Computed properties of MoCuZn (P4mm)

This crystal was modelled from MoIrZn (P4mm) by replacing Ir by Cu.

Our DFT code relaxed the cell in r2SCAN, with our DFT code's soft PAW datasets, plane waves to 500 eV, Gaussian smearing of 0.1 eV. A copy was also relaxed with the hybrid HSE06 (our DFT code).

Computing times, on virtual CPUs of a shared AMD EPYC server
Method | k-points | One run
r2SCAN (our DFT code) | 14×14×4 | 79 s on 1 CPU
r2SCAN+SOC (our DFT code) | 14×14×4 | 84 s on 2 CPUs
MS1 (VASP) | 14×14×4 | not given
HSE06 (our DFT code) | 11×11×3 | 47 s on 4 CPUs
HISS+SOC (our DFT code) | 11×11×3 | 2.4 min on 16 CPUs
One run is the wall time to compute the 6-atom cell from scratch, at fixed geometry with those k-points, plus any analysis of its bands, orbitals and charges, which differs between methods.

The plasma energy is the unscreened one, from the bands' slopes on the Fermi surface, which was sampled on a fine grid of its own, and not on the k-mesh. It is not the plasmon's energy, which is shifted by transitions between bands. Among metals that have been measured, Drude fits to optical data mostly come within 10% of such values for simple and noble metals. They are up to about 40% lower for transition metals and their compounds, and lower still for strongly correlated ones. The mean over directions is a root mean square, and can be far from the value in any one direction: here the values in the basal plane and along c differ by a factor of up to 1.5. The resistivity is only the part that phonons cause in a perfect, ordered crystal, by the Boltzmann equation with harmonic phonons and no thermal expansion. In tests, half of 74 compounds measured 1.1 to 2 times r2SCAN's value, or 1.2 to 2.1 times PBEsol's, in part from their defects. A quarter measured more, carbides often several times as much, and a few about a third less than was computed. The mean over directions is the inverse of the mean conductivity, and is near a polycrystal's value. HSE06 tends to make a metal's bands too wide and its moments too large, so a GGA is often nearer to measurement.

Method | Formation energy (eV/atom) | Volume per atom (Å³) | Resistivity from phonons at 300 K (mean over directions), in μΩ cm | Drude plasma energy (mean over directions), in eV
r2SCAN | 0.118 | 13.57 | 15.6 | 6.08
HSE06 | 0.171 | 13.75 | n/a | n/a

It has no band gap in r2SCAN. It has none in HSE06 or HISS+SOC either.

At 0 K, r2SCAN finds no imaginary vibration in a supercell of 300 atoms. In r2SCAN it is unstable against its elements.

data_MoCuZn
_symmetry_space_group_name_H-M 'P4mm'
_symmetry_Int_Tables_number 99
_cell_length_a 2.613
_cell_length_b 2.613
_cell_length_c 11.926
_cell_angle_alpha 90
_cell_angle_beta 90
_cell_angle_gamma 90
loop_
_atom_site_label
_atom_site_fract_x
_atom_site_fract_y
_atom_site_fract_z
Zn1 0 0 0.6582
Zn2 0.5 0.5 0.8271
Mo1 0 0 0.0016
Mo2 0 0 0.339
Cu1 0.5 0.5 0.1698
Cu2 0.5 0.5 0.5073